Relaxed structures: Cd4HgS5

Films of Cd4HgS5 with (100) faces were cut to different thicknesses. Each has the bulk's composition, and bare surfaces. Indices refer to the conventional cell of the ordered crystal (I-4m2). On the cubic axes of the simpler crystal in which Cd and Hg aren't told apart, (100) is of the type {110}. The in-plane lattice was held at the bulk's, and all atoms relaxed.

The (100) surface of Cd4HgS5 (I-4m2), 4.2 Å film, relaxed in PBE (VASP):
20
Lattice="4.2076 0 0 0 29.6851 0 0 0 15.1038" pbc="T T F"
S 0 1.253 6.334
S 0 7.223 6.345
S 0 13.121 6.259
S 0 25.046 6.344
S 0 19.08 6.354
Cd 2.104 12.086 7.144
Hg 2.104 0.178 7.227
Cd 2.104 6.167 7.192
Cd 2.104 18.021 7.194
Cd 2.104 23.986 7.187
Cd 0 3.179 7.91
Cd 0 9.143 7.917
Hg 0 15.02 7.877
Cd 0 21.01 7.912
Cd 0 26.928 7.96
S 2.104 4.238 8.75
S 2.104 10.203 8.76
S 2.104 16.095 8.769
S 2.104 22.066 8.759
S 2.104 27.964 8.845

The (100) surface of Cd4HgS5 (I-4m2), 6.3 Å film, relaxed in PBE (VASP):
30
Lattice="4.2076 0 0 0 29.6851 0 0 0 17.2076" pbc="T T F"
S 0 13.309 6.321
S 0 1.495 6.373
S 0 7.423 6.379
S 0 19.234 6.379
S 0 25.168 6.383
Cd 2.104 12.093 6.848
Hg 2.104 0.259 6.911
Cd 2.104 6.198 6.877
Cd 2.104 18.007 6.878
Cd 2.104 23.939 6.879
Cd 0 2.806 8.604
S 2.104 4.327 8.604
Cd 0 8.734 8.604
S 2.104 10.254 8.604
Hg 0 14.552 8.604
S 2.104 16.141 8.604
Cd 0 20.546 8.604
S 2.104 22.067 8.604
Cd 0 26.481 8.604
S 2.104 28.012 8.604
Hg 2.104 0.259 10.296
Cd 2.104 6.198 10.331
Cd 2.104 18.007 10.33
Cd 2.104 23.939 10.329
Cd 2.104 12.093 10.359
S 0 1.495 10.835
S 0 7.423 10.829
S 0 19.234 10.829
S 0 25.168 10.825
S 0 13.309 10.887

The (100) surface of Cd4HgS5 (I-4m2), 8.4 Å film, relaxed in PBE (VASP):
40
Lattice="4.2076 0 0 0 29.6851 0 0 0 19.3114" pbc="T T F"
S 0 1.452 6.304
S 0 13.255 6.322
S 0 25.137 6.295
S 0 7.408 6.351
S 0 19.243 6.356
Hg 2.104 0.276 7.008
Cd 2.104 6.239 6.997
Cd 2.104 18.088 7.022
Cd 2.104 23.989 6.971
Cd 2.104 12.112 7.051
Cd 0 26.618 8.35
Cd 0 2.885 8.396
Hg 0 14.75 8.358
Cd 0 20.673 8.448
Cd 0 8.812 8.463
S 2.104 4.354 8.666
S 2.104 16.237 8.727
S 2.104 22.142 8.684
S 2.104 28.062 8.671
S 2.104 10.276 8.751
S 0 1.394 10.584
S 0 7.299 10.627
S 0 13.22 10.641
S 0 19.196 10.646
S 0 25.119 10.561
Cd 2.104 23.655 10.849
Cd 2.104 5.83 10.863
Cd 2.104 17.728 10.915
Cd 2.104 11.775 10.962
Hg 2.104 29.593 10.953
Cd 0 3.245 12.29
Cd 0 9.146 12.34
Hg 0 15.118 12.304
Cd 0 21.082 12.314
Cd 0 26.955 12.26
S 2.104 4.4 12.956
S 2.104 10.295 13.016
S 2.104 16.295 13.008
S 2.104 22.251 12.961
S 2.104 28.098 12.99
